Relaxed structures: Hg2SeTe

In Hg2SeTe, one Te atom in 8 was replaced by S or Sb. All runs used one cell of 32 atoms, in which the atoms and the lattice relaxed.

S substituting for Te in Hg2SeTe (I-42d), 1 in 8, relaxed in r2SCAN (VASP):
{"group": "I-4", "cell": {"a": 8.986, "c": 25.292}, "sites": [["Hg", "8g", 0.0043, 0.2434, 0.4432], ["Hg", "8g", 0.0099, 0.2604, 0.937], ["Hg", "8g", 0.0111, 0.7638, 0.6893], ["Hg", "8g", 0.0116, 0.7534, 0.1838], ["S", "2b", 0, 0, 0.5], ["Se", "4e", 0, 0, 0.2457], ["Se", "4f", 0, 0.5, 0.0004], ["Se", "8g", 0.2434, 0.2445, 0.3774], ["Te", "2a", 0, 0, 0], ["Te", "2c", 0, 0.5, 0.25], ["Te", "2d", 0, 0.5, 0.75], ["Te", "8g", 0.2453, 0.247, 0.6238]]}

S substituting for Te in Hg2SeTe (I-42d), 1 in 8, relaxed in PBEsol (VASP):
{"group": "I-4", "cell": {"a": 8.913, "c": 25.067}, "sites": [["Hg", "8g", 0.0053, 0.243, 0.4431], ["Hg", "8g", 0.0099, 0.7632, 0.6889], ["Hg", "8g", 0.0105, 0.2606, 0.9372], ["Hg", "8g", 0.0112, 0.7541, 0.1842], ["S", "2b", 0, 0, 0.5], ["Se", "4e", 0, 0, 0.2461], ["Se", "4f", 0, 0.5, 0.0006], ["Se", "8g", 0.2436, 0.2447, 0.3772], ["Te", "2a", 0, 0, 0], ["Te", "2c", 0, 0.5, 0.25], ["Te", "2d", 0, 0.5, 0.75], ["Te", "8g", 0.246, 0.2473, 0.6236]]}

Sb substituting for Te in Hg2SeTe (I-42d), 1 in 8, relaxed in r2SCAN (VASP):
{"group": "I-4", "cell": {"a": 8.974, "c": 25.762}, "sites": [["Hg", "8g", 0.0076, 0.7553, 0.6853], ["Hg", "8g", 0.0081, 0.7634, 0.1894], ["Hg", "8g", 0.0086, 0.262, 0.938], ["Hg", "8g", 0.0142, 0.248, 0.4391], ["Sb", "2b", 0, 0, 0.5], ["Se", "4e", 0, 0, 0.2528], ["Se", "4f", 0, 0.5, 0.0012], ["Se", "8g", 0.2466, 0.7522, 0.1256], ["Te", "2a", 0, 0, 0], ["Te", "2c", 0, 0.5, 0.25], ["Te", "2d", 0, 0.5, 0.75], ["Te", "8g", 0.2461, 0.2512, 0.1245]]}

Sb substituting for Te in Hg2SeTe (I-42d), 1 in 8, relaxed in PBEsol (VASP):
{"group": "I-4", "cell": {"a": 8.904, "c": 25.507}, "sites": [["Hg", "8g", 0.0082, 0.7558, 0.6856], ["Hg", "8g", 0.0086, 0.2618, 0.938], ["Hg", "8g", 0.0086, 0.7629, 0.1891], ["Hg", "8g", 0.0127, 0.2495, 0.4388], ["Sb", "2b", 0, 0, 0.5], ["Se", "4e", 0, 0, 0.2526], ["Se", "4f", 0, 0.5, 0.0012], ["Se", "8g", 0.2469, 0.7517, 0.1254], ["Te", "2a", 0, 0, 0], ["Te", "2c", 0, 0.5, 0.25], ["Te", "2d", 0, 0.5, 0.75], ["Te", "8g", 0.2465, 0.2509, 0.1246]]}
